Au2CdSiTe4 (I-42m)

Au2CdSiTe4 was derived from Cu2CdSiTe4 (I-42m) by replacing Cu by Au.

Method
We optimised the atoms and lattice with plane-wave r2SCAN in our DFT code, keeping the symmetry. For comparison we relaxed it with the hybrid HSE06 (our DFT code), PBEsol (our DFT code) and the machine-learned potential PET-OMAD-S+D3(BJ).

Computing times, on virtual CPUs of a shared AMD EPYC server
Method | k-points | One run
r2SCAN (our DFT code) | 6×6×6 | 92 s on 1 CPU
r2SCAN (GPAW) | 6×6×6 | not given
PBEsol (our DFT code) | 6×6×6 | 55 s on 1 CPU
MS1 (VASP) | 6×6×6 | not given
r2SCAN+D3(BJ) (GPAW) | 6×6×6 | not given
r2SCANh (VASP) | 3×3×3 | not given
HSE06 (our DFT code) | 3×3×3 | 53 s on 2 CPUs
PET-OMAD-S+D3(BJ) | n/a | under 1 s on 1 CPU
One run is the wall time to compute the 8-atom cell from scratch, at fixed geometry with those k-points, plus any analysis of its bands, orbitals and charges, which differs between methods. Semilocal runs correct the energies, forces and stresses of r2SCANh (VASP) and HSE06 (our DFT code) for a coarse k-mesh, and a single run's time leaves them out.

Spin-orbit coupling is left out of the properties listed below, though the crystal holds Te. The HSE06 k-mesh is coarse, which can put its gap about 0.1 eV off.

Structure
Tetragonal, I-42m (No. 121), with a = 6.327 Å, c = 12.351 Å
Si 2b (0, 0, 1/2)
Au 4d (0, 1/2, 1/4)
Cd 2a (0, 0, 0)
Te 8i (0.271, 0.271, 0.1247)

Cd has 4 Te at 2.88 Å; Si has 4 Te at 2.56 Å.

Stability
At 0 K, r2SCAN finds no imaginary vibration at the zone centre, though local-orbital LDA in the program SIESTA finds a vibration that is very soft or unstable.

Properties
Property | Method and value
Band gap (eV) | r2SCAN gives 0.00, HSE06 gives 0.37, PBEsol gives 0.00
Formation energy (eV/atom) | r2SCAN gives −0.150, HSE06 gives −0.203, PBEsol gives −0.070, PET-OMAD-S+D3(BJ) gives 0.054
Volume per atom (Å³) | r2SCAN gives 30.90, HSE06 gives 30.79, PBEsol gives 30.17, PET-OMAD-S+D3(BJ) gives 29.32
Bulk modulus (GPa) | PBEsol gives 55
Harmonic-mean electron mass (m_e) | HSE06 gives 0.040
Harmonic-mean hole mass (m_e) | HSE06 gives 0.09
Shear modulus (GPa) | PBEsol gives 16
Debye temperature from elasticity (K) | PBEsol gives 162
Highest TO phonon at Γ (cm⁻¹) | r2SCAN gives 330, PBEsol gives 327, PET-OMAD-S+D3(BJ) gives 343

It has no band gap in r2SCAN.